Relaxed structures: Sr2Pt3AgAl4

In Sr2Pt3AgAl4, one Sr atom in 8 was replaced by Ca or La. All runs used one cell of 40 atoms, in which the atoms and the lattice relaxed.

Sr2Pt3AgAl4 (P-4m2), relaxed in r2SCAN (our DFT code):
{"group": "P-4m2", "cell": {"a": 4.452, "c": 10.181}, "sites": [["Ag", "1b", 0.5, 0.5, 0], ["Al", "1c", 0.5, 0.5, 0.5], ["Al", "1d", 0, 0, 0.5], ["Al", "2g", 0, 0.5, 0.126], ["Pt", "1a", 0, 0, 0], ["Pt", "2g", 0, 0.5, 0.374], ["Sr", "2g", 0, 0.5, 0.7514]]}

Sr2Pt3AgAl4 (P-4m2), relaxed in PBEsol (our DFT code):
{"group": "P-4m2", "cell": {"a": 4.409, "c": 10.194}, "sites": [["Ag", "1b", 0.5, 0.5, 0], ["Al", "1c", 0.5, 0.5, 0.5], ["Al", "1d", 0, 0, 0.5], ["Al", "2g", 0, 0.5, 0.1268], ["Pt", "1a", 0, 0, 0], ["Pt", "2g", 0, 0.5, 0.3734], ["Sr", "2g", 0, 0.5, 0.7513]]}

Sr2Pt3AgAl4 (P-4m2), relaxed in SOGGA (VASP):
{"group": "P-4m2", "cell": {"a": 4.391, "c": 10.199}, "sites": [["Ag", "1b", 0.5, 0.5, 0], ["Al", "1c", 0.5, 0.5, 0.5], ["Al", "1d", 0, 0, 0.5], ["Al", "2g", 0, 0.5, 0.1271], ["Pt", "1a", 0, 0, 0], ["Pt", "2g", 0, 0.5, 0.3731], ["Sr", "2g", 0, 0.5, 0.751]]}

Sr2Pt3AgAl4 (P-4m2), relaxed in HSE06 (our DFT code):
{"group": "P-4m2", "cell": {"a": 4.487, "c": 10.061}, "sites": [["Ag", "1b", 0.5, 0.5, 0], ["Al", "1c", 0.5, 0.5, 0.5], ["Al", "1d", 0, 0, 0.5], ["Al", "2g", 0, 0.5, 0.1258], ["Pt", "1a", 0, 0, 0], ["Pt", "2g", 0, 0.5, 0.3752], ["Sr", "2g", 0, 0.5, 0.751]]}

Ca substituting for Sr in Sr2Pt3AgAl4 (P-4m2), 1 in 8, relaxed in r2SCAN (our DFT code):
40
Lattice="-8.8767 0 0 0 -8.8755 0 -4.4383 4.4377 10.1801" pbc="T T T"
Pt -8.877 -8.866 0.014
Ag -6.67 -6.657 0.01
Ag -2.206 -6.657 0.01
Pt -8.877 -4.447 0.014
Pt -4.438 -4.443 0.018
Ag -6.665 -2.219 0.008
Ag -2.212 -2.219 0.008
Pt -4.438 0.005 0.018
Al -6.674 -4.451 1.296
Al -2.202 -4.451 1.296
Al -6.674 0.013 1.296
Al -2.202 0.013 1.296
Ca -8.877 -6.657 2.528
Sr -4.438 -6.657 2.535
Sr -8.877 -2.219 2.538
Sr -4.438 -2.219 2.523
Pt -6.671 -4.451 3.797
Pt -2.205 -4.451 3.797
Pt -6.671 0.014 3.797
Pt -2.205 0.014 3.797
Al -11.072 -6.657 5.074
Al -6.681 -6.657 5.074
Al -8.877 -4.461 5.075
Al -4.438 -4.431 5.079
Al -6.651 -2.219 5.08
Al -2.225 -2.219 5.08
Al -8.877 0.023 5.075
Al -4.438 -0.007 5.079
Pt -8.877 -2.219 6.358
Pt -4.438 -2.219 6.374
Pt -8.877 2.219 6.398
Pt -4.438 2.219 6.353
Sr -11.095 -4.438 7.647
Sr -6.659 -4.438 7.647
Sr -11.095 0 7.647
Sr -6.659 0 7.647
Al -8.877 -2.219 8.899
Al -4.438 -2.219 8.896
Al -8.877 2.219 8.917
Al -4.438 2.219 8.889

Ca substituting for Sr in Sr2Pt3AgAl4 (P-4m2), 1 in 8, relaxed in PBEsol (our DFT code):
40
Lattice="-8.7915 0 0 0 -8.7906 0 -4.3958 4.3953 10.1947" pbc="T T T"
Pt -8.792 -8.783 0.011
Ag -6.605 -6.593 0.01
Ag -2.186 -6.593 0.01
Pt -8.792 -4.403 0.011
Pt -4.396 -4.4 0.017
Ag -6.601 -2.198 0.008
Ag -2.19 -2.198 0.008
Pt -4.396 0.005 0.017
Al -6.608 -4.407 1.305
Al -2.183 -4.407 1.305
Al -6.608 0.011 1.305
Al -2.183 0.011 1.305
Ca -8.792 -6.593 2.531
Sr -4.396 -6.593 2.54
Sr -8.792 -2.198 2.543
Sr -4.396 -2.198 2.529
Pt -6.607 -4.408 3.798
Pt -2.185 -4.408 3.798
Pt -6.607 0.013 3.798
Pt -2.185 0.013 3.798
Al -10.968 -6.593 5.085
Al -6.615 -6.593 5.085
Al -8.792 -4.416 5.086
Al -4.396 -4.389 5.085
Al -6.588 -2.198 5.086
Al -2.204 -2.198 5.086
Al -8.792 0.021 5.086
Al -4.396 -0.006 5.085
Pt -8.792 -2.198 6.373
Pt -4.396 -2.198 6.387
Pt -8.792 2.198 6.413
Pt -4.396 2.198 6.369
Sr -10.989 -4.395 7.656
Sr -6.594 -4.395 7.656
Sr -10.989 0 7.656
Sr -6.594 0 7.656
Al -8.792 -2.198 8.902
Al -4.396 -2.198 8.898
Al -8.792 2.198 8.921
Al -4.396 2.198 8.893

Ca substituting for Sr in Sr2Pt3AgAl4 (P-4m2), 1 in 8, relaxed in SOGGA (VASP):
40
Lattice="-8.7488 0 0 0 -8.7472 0 -4.3744 4.3736 10.2161" pbc="T T T"
Pt -8.749 -8.739 0.01
Ag -6.574 -6.56 0.008
Ag -2.175 -6.56 0.008
Pt -8.749 -4.381 0.01
Pt -4.374 -4.378 0.017
Ag -6.569 -2.187 0.009
Ag -2.18 -2.187 0.009
Pt -4.374 0.004 0.017
Al -6.576 -4.385 1.312
Al -2.173 -4.385 1.312
Al -6.576 0.011 1.312
Al -2.173 0.011 1.312
Ca -8.749 -6.56 2.544
Sr -4.374 -6.56 2.548
Sr -4.374 -2.187 2.539
Sr -8.749 -2.187 2.551
Pt -6.575 -4.387 3.802
Pt -2.174 -4.387 3.802
Pt -6.575 0.014 3.802
Pt -2.174 0.014 3.802
Al -10.916 -6.56 5.098
Al -6.582 -6.56 5.098
Al -8.749 -4.393 5.099
Al -4.374 -4.369 5.095
Al -6.557 -2.187 5.096
Al -2.192 -2.187 5.096
Al -8.749 0.02 5.099
Al -4.374 -0.005 5.095
Pt -8.749 -2.187 6.393
Pt -4.374 -2.187 6.402
Pt -8.749 2.187 6.432
Pt -4.374 2.187 6.388
Sr -10.936 -4.373 7.668
Sr -6.562 -4.373 7.668
Sr -10.936 0 7.668
Sr -6.562 0 7.668
Al -8.749 -2.187 8.917
Al -4.374 -2.187 8.909
Al -8.749 2.187 8.935
Al -4.374 2.187 8.908

Ca substituting for Sr in Sr2Pt3AgAl4 (P-4m2), 1 in 8, relaxed in HSE06 (our DFT code):
40
Lattice="-8.9492 0 0 0 -8.9468 0 -4.4746 4.4734 10.0559" pbc="T T T"
Pt -8.949 -8.934 0.021
Ag -6.728 -6.71 0.015
Ag -2.221 -6.71 0.015
Pt -8.949 -4.486 0.021
Pt -4.475 -4.477 0.017
Ag -6.714 -2.237 0.004
Ag -2.235 -2.237 0.004
Pt -4.475 0.003 0.017
Al -6.725 -4.482 1.275
Al -2.224 -4.482 1.275
Al -6.725 0.009 1.275
Al -2.224 0.009 1.275
Ca -8.949 -6.71 2.504
Sr -4.475 -6.71 2.505
Sr -8.949 -2.237 2.506
Sr -4.475 -2.237 2.501
Pt -6.725 -4.486 3.762
Pt -2.224 -4.486 3.762
Pt -6.725 0.013 3.762
Pt -2.224 0.013 3.762
Al -11.169 -6.71 5.012
Al -6.73 -6.71 5.012
Al -8.949 -4.49 5.012
Al -4.475 -4.47 5.017
Al -6.709 -2.237 5.018
Al -2.241 -2.237 5.018
Al -8.949 0.017 5.012
Al -4.475 -0.004 5.017
Pt -8.949 -2.237 6.272
Pt -4.475 -2.237 6.281
Pt -8.949 2.237 6.295
Pt -4.475 2.237 6.268
Sr -11.187 -4.472 7.55
Sr -6.712 -4.472 7.55
Sr -11.187 -0.001 7.55
Sr -6.712 -0.001 7.55
Al -8.949 -2.237 8.797
Al -4.475 -2.237 8.79
Al -8.949 2.237 8.799
Al -4.475 2.237 8.789

La substituting for Sr in Sr2Pt3AgAl4 (P-4m2), 1 in 8, relaxed in r2SCAN (our DFT code):
40
Lattice="-8.8858 0 0 0 -8.8809 0 -4.4429 4.4405 10.2082" pbc="T T T"
Pt -4.443 -8.873 0
Pt -8.886 -4.437 0.011
Pt -4.443 -4.449 0
Ag -6.681 -2.22 0.011
Ag -2.205 -2.22 0.011
Pt -8.886 -0.004 0.011
Al -6.67 -4.454 1.295
Al -2.216 -4.454 1.295
Al -6.67 0.013 1.295
Al -2.216 0.013 1.295
La -8.886 -6.661 2.547
Sr -4.443 -2.22 2.525
Sr -4.443 -6.661 2.552
Sr -8.886 -2.22 2.554
Pt -6.674 -4.451 3.814
Pt -2.211 -4.451 3.814
Pt -6.674 0.011 3.814
Pt -2.211 0.011 3.814
Al -11.096 -6.661 5.101
Al -6.675 -6.661 5.101
Al -8.886 -4.454 5.101
Al -4.443 -4.42 5.096
Al -6.642 -2.22 5.094
Al -2.244 -2.22 5.094
Al -8.886 0.013 5.101
Al -4.443 -0.02 5.096
Pt -8.886 -2.22 6.357
Pt -4.443 -2.22 6.431
Pt -8.886 2.22 6.414
Pt -4.443 2.22 6.366
Sr -11.108 -4.441 7.666
Sr -6.664 -4.441 7.666
Sr -11.108 0.001 7.666
Sr -6.664 0.001 7.666
Al -8.886 -2.22 8.879
Al -8.886 2.22 8.945
Al -4.443 2.22 8.894
Al -4.443 -2.22 8.953
Ag -11.079 -2.22 10.203
Ag -6.693 -2.22 10.203

La substituting for Sr in Sr2Pt3AgAl4 (P-4m2), 1 in 8, relaxed in PBEsol (our DFT code):
40
Lattice="-8.7944 0 0 0 -8.7871 0 -4.3972 4.3935 10.2303" pbc="T T T"
Pt -4.397 -8.78 0.001
Pt -8.794 -4.393 0.011
Pt -4.397 -4.4 0.001
Ag -6.608 -2.197 0.011
Ag -2.186 -2.197 0.011
Pt -8.794 0 0.011
Al -6.602 -4.407 1.307
Al -2.192 -4.407 1.307
Al -6.602 0.014 1.307
Al -2.192 0.014 1.307
Sr -4.397 -2.197 2.536
La -8.794 -6.59 2.558
Sr -4.397 -6.59 2.556
Sr -8.794 -2.197 2.558
Pt -6.607 -4.405 3.813
Pt -2.187 -4.405 3.813
Pt -6.607 0.012 3.813
Pt -2.187 0.012 3.813
Al -8.794 -4.404 5.113
Al -4.397 -4.379 5.106
Al -6.579 -2.197 5.105
Al -2.215 -2.197 5.105
Al -8.794 0.01 5.113
Al -4.397 -0.014 5.106
Al -10.985 2.197 5.113
Al -6.604 2.197 5.113
Pt -8.794 -2.197 6.387
Pt -4.397 -2.197 6.44
Pt -8.794 2.197 6.429
Pt -4.397 2.197 6.395
Sr -10.994 -4.394 7.681
Sr -6.595 -4.394 7.681
Sr -10.994 0 7.681
Sr -6.595 0 7.681
Al -8.794 -2.197 8.899
Al -8.794 2.197 8.947
Al -4.397 2.197 8.911
Al -4.397 -2.197 8.952
Ag -10.974 -2.197 10.227
Ag -6.615 -2.197 10.227

La substituting for Sr in Sr2Pt3AgAl4 (P-4m2), 1 in 8, relaxed in SOGGA (VASP):
40
Lattice="-8.7521 0 0 0 -8.745 0 -4.3761 4.3725 10.2469" pbc="T T T"
Pt -4.376 -8.737 0
Pt -8.752 -4.371 0.012
Pt -4.376 -4.381 0
Ag -6.579 -2.186 0.011
Ag -2.173 -2.186 0.011
Pt -8.752 -0.002 0.012
Al -6.571 -4.387 1.313
Al -2.181 -4.387 1.313
Al -6.571 0.015 1.313
Al -2.181 0.015 1.313
Sr -4.376 -2.186 2.541
La -8.752 -6.559 2.564
Sr -4.376 -6.559 2.567
Sr -8.752 -2.186 2.569
Pt -6.577 -4.385 3.815
Pt -2.175 -4.385 3.815
Pt -6.577 0.012 3.815
Pt -2.175 0.012 3.815
Al -10.93 -6.559 5.121
Al -6.575 -6.559 5.121
Al -8.752 -4.385 5.121
Al -4.376 -4.355 5.115
Al -6.544 -2.186 5.114
Al -2.208 -2.186 5.114
Al -8.752 0.012 5.121
Al -4.376 -0.018 5.115
Pt -8.752 -2.186 6.398
Pt -8.752 2.186 6.445
Pt -4.376 2.186 6.404
Pt -4.376 -2.186 6.46
Sr -10.942 -4.372 7.689
Sr -6.563 -4.372 7.689
Sr -10.942 0 7.689
Sr -6.563 0 7.689
Al -8.752 -2.186 8.906
Al -4.376 2.186 8.917
Al -4.376 -2.186 8.968
Al -8.752 2.186 8.961
Ag -10.919 -2.186 10.245
Ag -6.585 -2.186 10.245

La substituting for Sr in Sr2Pt3AgAl4 (P-4m2), 1 in 8, relaxed in HSE06 (our DFT code):
40
Lattice="-8.9688 0 0 0 -8.9665 0 -4.4844 4.4832 10.0489" pbc="T T T"
Pt -8.969 -4.465 0.012
Ag -6.751 -2.242 0.017
Ag -2.217 -2.242 0.017
Pt -8.969 -0.018 0.012
Al -6.735 -4.5 1.275
Al -2.233 -4.5 1.275
Al -6.735 0.017 1.275
Al -2.233 0.017 1.275
La -8.969 -6.725 2.502
Sr -4.484 -6.725 2.525
Sr -8.969 -2.242 2.526
Sr -4.484 -2.242 2.484
Pt -6.732 -4.49 3.771
Pt -2.237 -4.49 3.771
Pt -6.732 0.007 3.771
Pt -2.237 0.007 3.771
Al -11.188 -6.725 5.008
Al -6.75 -6.725 5.008
Al -8.969 -4.51 5.007
Al -4.484 -4.444 5.015
Al -6.683 -2.242 5.012
Al -2.285 -2.242 5.012
Al -8.969 0.027 5.007
Al -4.484 -0.039 5.015
Pt -8.969 -2.242 6.213
Pt -4.484 2.242 6.23
Pt -8.969 2.242 6.314
Pt -4.484 -2.242 6.368
Sr -11.208 -4.487 7.542
Sr -6.729 -4.487 7.542
Sr -11.208 0.004 7.542
Sr -6.729 0.004 7.542
Al -8.969 -2.242 8.711
Al -4.484 2.242 8.739
Al -8.969 2.242 8.826
Al -4.484 -2.242 8.868
Pt -8.969 -4.469 10.046
Ag -11.152 -2.242 10.043
Ag -6.786 -2.242 10.043
Pt -8.969 -0.014 10.046
